Relaxed structures: Co3Pd

A uniaxial stress strained Co3Pd along [100]. Positive strain is tensile. Indices refer to the conventional cell of the ordered crystal (Imm2). On the hexagonal axes of the simpler crystal in which Co and Pd aren't told apart, [100] is of the type <11-20>. The atoms and the rest of the lattice relaxed, so that the only stress is the imposed one.

Co3Pd (Imm2), -1% uniaxial strain along [100], spin-polarized, relaxed in PBEsol (VASP):
{"group": "Imm2", "cell": {"a": 2.543, "b": 8.209, "c": 4.41}, "sites": [["Co", "2a", 0, 0, 0.3319], ["Co", "4d", 0, 0.2567, 0.671], ["Pd", "2b", 0, 0.5, 0.3261]]}

Co3Pd (Imm2), -2% uniaxial strain along [100], spin-polarized, relaxed in PBEsol (VASP):
{"group": "Imm2", "cell": {"a": 2.517, "b": 8.225, "c": 4.427}, "sites": [["Co", "2a", 0, 0, 0.333], ["Co", "4d", 0, 0.2566, 0.6698], ["Pd", "2b", 0, 0.5, 0.3274]]}

Co3Pd (Imm2), -3% uniaxial strain along [100], spin-polarized, relaxed in PBEsol (VASP):
{"group": "Imm2", "cell": {"a": 2.491, "b": 8.242, "c": 4.444}, "sites": [["Co", "2a", 0, 0, 0.3342], ["Co", "4d", 0, 0.2565, 0.6686], ["Pd", "2b", 0, 0.5, 0.3286]]}

Co3Pd (Imm2), -3% uniaxial strain along [100], other dimensions held, spin-polarized, relaxed in PBEsol (VASP):
{"group": "Imm2", "cell": {"a": 2.491, "b": 8.193, "c": 4.394}, "sites": [["Co", "2a", 0, 0, 0.3333], ["Co", "4d", 0, 0.2565, 0.6695], ["Pd", "2b", 0, 0.5, 0.3277]]}
